Sn4O3Se3Te2 (Pm)

This crystal was modelled from Sn4S3Se3Te2 (Pm; itself made from SnS2 by substitution) by replacing S by O.

Structure relaxed by r2SCAN+rVV10 in the program VASP. Relaxed separately: rev-vdW-DF2 (VASP).

Computing times, on virtual CPUs of a shared Intel Xeon server
Method | k-points | One run
r2SCAN+rVV10 (VASP) | 5×8×3 | 3.6 min on 8 CPUs
rev-vdW-DF2 (VASP) | 5×8×3 | 2 min on 8 CPUs
r2SCAN (VASP) | 5×8×3 | 6.2 min on 4 CPUs
One run is the wall time to compute the 12-atom cell from scratch, at fixed geometry with those k-points, plus any analysis of its bands, orbitals and charges, which differs between methods.

An atom moved by 1.1 Å as the cell relaxed, so its bonds may not be those that it was built with. A machine-learned potential finds that this structure, once disturbed, distorts and gains at least 8 meV per atom. The density of states is a broadened average over interpolated bands, and can be 20% or more from the value at the Fermi level itself.

The crystal is monoclinic (Pm). Its primitive cell in POSCAR format:
Sn4O3Se3Te2
1.0
5.9174 0 -0.1195
0 3.6245 0
-0.1953 0 13.4216
O Se Sn Te
3 3 4 2
Direct
0.8979 0 0.2027
0.5384 0 0.0825
0.4395 0 0.498
0.392 0.5 0.2706
0.0446 0.5 0.0147
0.9198 0.5 0.4303
0.2864 0.5 0.555
0.2187 0 0.1433
0.7718 0 0.5608
0.7183 0.5 0.1426
0.2211 0 0.7641
0.5516 0.5 0.8354

Property | r2SCAN+rVV10 | rev-vdW-DF2
Formation energy (eV/atom) | −0.655 | −0.619
Volume per atom (Å³) | 23.98 | 24.01
Density of states within 0.4 eV of E_F (states/eV per atom) | 0.19 | 0.23

It has no band gap in r2SCAN+rVV10.